Relaxed structures: PdTa2Se5

In a sheet of PdTa2Se5, every Se atom was replaced by S or Te. Each began in the structure of PdTa2Se5, and the atoms and the in-plane lattice relaxed within its symmetry.

A sheet of PdTa2S5, relaxed in PBEsol:
16
Lattice="-15.1476 0 0 0 -3.4022 0 0 0 17.5561" pbc="T T F"
S -5.812 -1.701 6.513
S -1.762 -1.701 6.513
S -14.289 0 7.643
S -8.432 0 7.643
Pd -3.787 -1.701 7.744
S -11.361 -1.701 8.136
Ta -5.984 0 8.256
Ta -1.59 0 8.256
Ta -13.558 -1.701 9.3
Ta -9.164 -1.701 9.3
S -3.787 0 9.42
Pd -11.361 0 9.812
S -6.715 -1.701 9.913
S -0.858 -1.701 9.913
S -13.386 0 11.043
S -9.335 0 11.043

A sheet of PdTa2Te5, relaxed in PBEsol:
16
Lattice="-16.8617 0 0 0 -3.5458 0 0 0 18.1595" pbc="T T F"
Te -6.233 -1.773 6.499
Te -2.198 -1.773 6.499
Te -16.043 0 7.684
Te -9.249 0 7.684
Te -12.646 -1.773 7.973
Pd -4.215 -1.773 8.193
Ta -6.529 0 8.577
Ta -1.902 0 8.577
Ta -14.96 -1.773 9.582
Ta -10.333 -1.773 9.582
Pd -12.646 0 9.966
Te -4.215 0 10.187
Te -7.612 -1.773 10.475
Te -0.818 -1.773 10.475
Te -14.664 0 11.66
Te -10.629 0 11.66

A sheet of PdTa2S5, held on the lattice of PdTa2Se5, relaxed in PBEsol:
16
Lattice="-15.6995 0 0 0 -3.4766 0 0 0 17.829" pbc="T T F"
S -5.966 -1.738 6.805
S -1.884 -1.738 6.805
S -14.907 0 7.798
S -8.642 0 7.798
Pd -3.925 -1.738 8.03
S -11.775 -1.738 8.165
Ta -6.127 0 8.513
Ta -1.723 0 8.513
Ta -13.977 -1.738 9.316
Ta -9.572 -1.738 9.316
S -3.925 0 9.664
Pd -11.775 0 9.799
S -7.058 -1.738 10.031
S -0.792 -1.738 10.031
S -13.816 0 11.024
S -9.734 0 11.024
